Crystal record: Gd2Pt3Ge2 (Pbam)

The starting structure is that of Sc2Pt3Si2 (Pbam), with Sc replaced by Gd, and Si replaced by Ge.

VASP relaxed the atoms and the lattice in PBE+U, with PBE PAW potentials (Ge_d, Gd, Pt), a 520 eV cutoff, Gaussian smearing of 0.1 eV, U = 6 eV on Gd f and 4×3×6 k-points along the computed cell's own vectors. The spins are collinear and spin–orbit coupling is left out, so no moment has an orbital part. An atom's moment is the part within a sphere round it, so the atoms' moments needn't add up to the cell's. In a test, a search of spin orders like the one below ended with antiparallel spins for three in four known antiferromagnets, and with parallel ones for seven in eight ferromagnets.

Computing times, on virtual CPUs of a shared server
Method | k-points | Work | Runs | Total CPU time
PBE+U (VASP) | 4×3×6 | 1 cell of 14 atoms, relaxed | 6 | 34 h
A total includes any relaxation, mostly from another method's geometry, and further runs for band edges, spin states, other properties or references, whose cells and meshes can differ.

The PBE+U formation energy is against the pure elements, each relaxed by the same method, and has no fitted corrections. In a test on known compounds, such values lay typically 0.05 eV per atom from measured enthalpies, and over 0.18 in one case of ten. It doesn't show whether the crystal is stable against other compounds.

The crystal is orthorhombic, Pbam (No. 55), with a = 6.846 Å, b = 9.170 Å, c = 4.270 Å. These and the sites are of the conventional cell, and the computed one has 14 atoms.

Element | Site | Position | Spin moment in PBE+U (μB)
Ge | 4h | 0.0728, 0.1460, 1/2 | −0.02
Gd | 4g | 0.3870, 0.1695, 0 | 6.89
Pt | 4h | 0.1881, 0.4164, 1/2 | −0.06
Pt | 2a | 0, 0, 0 | −0.05

Property | Method and value
Net spin moment of the 14-atom cell | PBE+U gives 28.20 μB
Formation energy | PBE+U gives −1.023 eV/atom
Volume | PBE+U gives 19.15 Å³ per atom

In PBE+U the state given has parallel spins, and no gap or one of under 0.1 eV. Its spins started with sizes of 7 μB on Gd. The crystal was first relaxed from a start with parallel spins, and two other patterns of signs were then tried at that geometry. The first state is the one given. The nearest other had antiparallel spins that cancel, and lay within 1 meV per atom of Gd of it, above or below. So small a difference leaves the true order open. The relaxation kept the symmetry of the atoms and their starting spins. Any distortions of under 0.02 Å were then averaged out.